Monoclinic Zr2Se3S from first principles

Zr2Se3S was built from ZrO2 (Fm-3m) by replacing O by S, then relaxing it anew from a structure of space group P21/c, then replacing 75% of the S by Se in an ordered pattern.

How was it computed?
The geometry is from r2SCAN (our DFT code, 500 eV cutoff) under symmetry constraints. Single-point runs followed with the hybrid HSE06 (VASP). Values from the machine-learned potential PET-MAD-S 1.6 follow a separate relaxation.

Computing times, on virtual CPUs of a shared Intel Xeon (Granite Rapids) server
Method | k-points | One run
r2SCAN (our DFT code) | 4×4×4 | 2.4 min on 2 CPUs
r2SCAN (GPAW) | 4×4×4 | not given
r2SCAN+D3(BJ) (our DFT code) | 4×4×4 | 2.8 min on 1 CPU
HSE06 (VASP) | 2×2×2 | not given
PET-MAD-S 1.6 | n/a | under 1 s on 1 CPU
One run is the wall time to compute the 12-atom cell from scratch, at fixed geometry with those k-points, plus any analysis of its bands, orbitals and charges, which differs between methods.

The formation energy's elemental references include the S8 molecule.

What does the calculation predict?
Property | r2SCAN | HSE06 | PET-MAD-S 1.6
Band gap (eV) | 0.71 | 1.12 | n/a
Formation energy (eV/atom) | −1.533 | n/a | −1.540
Volume per atom (Å³) | 22.79 | n/a | 23.15
Bulk modulus (GPa) | n/a | n/a | 65

In r2SCAN the gap is indirect; the valence edge is mainly Se p; the conduction edge is mainly Zr d.

What is known of its stability?
At 0 K, r2SCAN finds no imaginary vibration at the zone centre. Its r2SCAN energy of mixing from ZrS2 and ZrSe2 in the P21/c structure is +15 meV/atom.

Where are the atoms?
The crystal is monoclinic (P21). Its primitive cell in fractional coordinates:
a, b, c = 6.349, 6.658, 6.548 Å; α, β, γ = 90°, 98.87°, 90°
Se 0.0837 0.1311 0.8124
Se 0.0871 0.3735 0.3082
Se 0.583 0.2284 0.5047
Se 0.417 0.7284 0.9953
Se 0.9163 0.6311 0.6876
Se 0.9129 0.8735 0.1918
S 0.5641 0.2676 0.0038
S 0.4359 0.7676 0.4962
Zr 0.7049 0.9425 0.8005
Zr 0.7056 0.557 0.2967
Zr 0.2951 0.4425 0.6995
Zr 0.2944 0.057 0.2033